InB3N2P2 (Pm)

This crystal was derived from AlB3N2P2 (Pm; itself made from BN by substitution) by replacing Al by In.

How was it computed?
Structure relaxed by PBEsol in the program VASP. Relaxed separately: the machine-learned potential PET-MAD-S 1.6 and r2SCAN (VASP).

Computing times, on virtual CPUs of a shared AMD EPYC server
Method | k-points | One run
PBEsol (VASP) | 12×15×4 | 3.7 min on 2 CPUs
r2SCAN (VASP) | 12×15×4 | 2.9 min on 8 CPUs
r2SCAN-L (VASP) | 12×15×4 | 2.2 min on 16 CPUs
HSE06 (VASP) | 10×12×4 | 83 min on 16 CPUs
PET-MAD-S 1.6 | n/a | under 1 s on 1 CPU
One run is the wall time to compute the 8-atom cell from scratch, at fixed geometry with those k-points, plus any analysis of its bands, orbitals and charges, which differs between methods. HSE06 (VASP) takes its exact exchange from every second k-point along each axis.

An atom moved by 1.5 Å as the cell relaxed, so its bonds may not be those that it was built with. The cell's proportions changed by 80% as it relaxed. A machine-learned potential finds that this structure, once disturbed, distorts and gains at least 119 meV per atom. The formation energy's elemental references include orthorhombic P. The density of states is a broadened average over interpolated bands, and can be 20% or more from the value at the Fermi level itself.

Where are the atoms?
data_InB3N2P2
_symmetry_space_group_name_H-M 'Pm'
_symmetry_Int_Tables_number 6
_cell_length_a 4.989
_cell_length_b 2.612
_cell_length_c 9.02
_cell_angle_alpha 90
_cell_angle_beta 91.5
_cell_angle_gamma 90
loop_
_atom_site_label
_atom_site_fract_x
_atom_site_fract_y
_atom_site_fract_z
B1 0.1521 0 0.9572
B2 0.5827 0.5 0.7211
B3 0.8445 0 0.534
N1 0.6573 0 0.6631
N2 0.9254 0.5 0.4799
In1 0.2302 0.5 0.3109
P1 0.3964 0.5 0.9062
P2 0.8783 0 0.0941

What does the calculation predict?
Property | PBEsol | PET-MAD-S 1.6 | r2SCAN
Formation energy (eV/atom) | −0.197 | −0.270 | −0.241
Volume per atom (Å³) | 14.69 | 15.23 | 15.55
Bulk modulus (GPa) | n/a | 40 | n/a
Density of states at E_F (states/eV per atom) | 0.17 | n/a | 0.12

It has no band gap in PBEsol. It has none in HSE06 either.

What is known of its stability?
At 0 K, PET-MAD-S 1.6 finds it unstable, with imaginary vibration in a supercell of 64 atoms (down to 290i cm⁻¹).